Relaxed structures: Hf4ZrS2Se8

Hydrostatic pressure was applied to Hf4ZrS2Se8. The atoms and the lattice relaxed at each pressure.

Hf4ZrS2Se8 (P-3m1), at 1.5 GPa, relaxed in PBE+D3(BJ) (VASP):
{"group": "P-3m1", "cell": {"a": 3.668, "c": 29.364}, "sites": [["Hf", "2c", 0, 0, 0.1014], ["Hf", "2c", 0, 0, 0.2965], ["S", "2d", "1/3", "2/3", 0.7508], ["Se", "2d", "1/3", "2/3", 0.1558], ["Se", "2d", "1/3", "2/3", 0.3517], ["Se", "2d", "1/3", "2/3", 0.5552], ["Se", "2d", "1/3", "2/3", 0.9529], ["Zr", "1b", 0, 0, 0.5]]}

Hf4ZrS2Se8 (P-3m1), at 3 GPa, relaxed in PBE+D3(BJ) (VASP):
{"group": "P-3m1", "cell": {"a": 3.641, "c": 28.891}, "sites": [["Hf", "2c", 0, 0, 0.1015], ["Hf", "2c", 0, 0, 0.2964], ["S", "2d", "1/3", "2/3", 0.7519], ["Se", "2d", "1/3", "2/3", 0.1568], ["Se", "2d", "1/3", "2/3", 0.3526], ["Se", "2d", "1/3", "2/3", 0.5563], ["Se", "2d", "1/3", "2/3", 0.9539], ["Zr", "1b", 0, 0, 0.5]]}

Hf4ZrS2Se8 (P-3m1), at 4.5 GPa, relaxed in PBE+D3(BJ) (VASP):
{"group": "P-3m1", "cell": {"a": 3.614, "c": 28.587}, "sites": [["Hf", "2c", 0, 0, 0.1015], ["Hf", "2c", 0, 0, 0.2963], ["S", "2d", "1/3", "2/3", 0.7528], ["Se", "2d", "1/3", "2/3", 0.1576], ["Se", "2d", "1/3", "2/3", 0.3533], ["Se", "2d", "1/3", "2/3", 0.5572], ["Se", "2d", "1/3", "2/3", 0.9547], ["Zr", "1b", 0, 0, 0.5]]}

Hf4ZrS2Se8 (P-3m1), at 6 GPa, relaxed in PBE+D3(BJ) (VASP):
{"group": "P-3m1", "cell": {"a": 3.587, "c": 28.368}, "sites": [["Hf", "2c", 0, 0, 0.1015], ["Hf", "2c", 0, 0, 0.2962], ["S", "2d", "1/3", "2/3", 0.7536], ["Se", "2d", "1/3", "2/3", 0.1582], ["Se", "2d", "1/3", "2/3", 0.3538], ["Se", "2d", "1/3", "2/3", 0.5579], ["Se", "2d", "1/3", "2/3", 0.9554], ["Zr", "1b", 0, 0, 0.5]]}
